Computed properties of Ag2PbGeSe4 (Ama2)

This crystal was built from Ag2PbGeS4 (Ama2) by replacing S by Se.

We optimised the atoms and lattice with plane-wave r2SCAN in VASP, keeping the symmetry. We then ran the hybrid HSE06@PBE (GPAW) on the result. For comparison we relaxed it with PBEsol (GPAW) and the machine-learned potential MACE-MPA-0.

Computing times, on virtual CPUs of a shared Intel Xeon server
Method | k-points | One run
r2SCAN (VASP) | 3×5×5 | not given
r2SCAN (GPAW) | 3×5×5 | 40 min on 8 CPUs
PBEsol (GPAW) | 3×5×5 | 3.3 min on 8 CPUs
mBJ (VASP) | 3×5×5 | not given
HSE06@PBE (GPAW) | 2×3×3 | 6.9 min on 8 CPUs
MACE-MPA-0 | n/a | under 1 s on 1 CPU
One run is the wall time to compute the 16-atom cell from scratch, at fixed geometry with those k-points, plus any analysis of its bands, orbitals and charges, which differs between methods.

Spin-orbit coupling is left out of the properties listed below, though the crystal holds Pb.

Band gap (eV): r2SCAN gives 1.17, HSE06@PBE gives 1.67, PBEsol gives 0.51
Formation energy (eV/atom): r2SCAN gives −0.351, PBEsol gives −0.242, MACE-MPA-0 gives −0.292
Volume per atom (Å³): r2SCAN gives 25.73, PBEsol gives 24.24, MACE-MPA-0 gives 25.82
Harmonic-mean electron mass (m_e): r2SCAN gives 0.366, PBEsol gives 0.284
Harmonic-mean hole mass (m_e): r2SCAN gives 0.68, PBEsol gives 0.57

In r2SCAN the gap is indirect; the valence edge is mainly Se p and Ag d.

At 0 K, MACE-MPA-0 finds a vibration that is very soft or unstable.

{"space_group": "Ama2 (No. 40)", "abc_angstrom": [10.552, 10.825, 7.207], "angles": [90, 90, 90], "sites": [["Se", "8c", 0.0626, 0.1977, 0.7128], ["Se", "4b", 0.25, 0.3871, 0.3562], ["Se", "4b", 0.25, 0.0413, 0.3067], ["Ge", "4b", 0.25, 0.2019, 0.5301], ["Ag", "8c", 0.5985, 0.1123, 0.468], ["Pb", "4a", 0, 0, 0.9905]]}

Ge has 4 Se at 2.36 to 2.38 Å; Pb has 4 Se at 3.00 to 3.06 Å.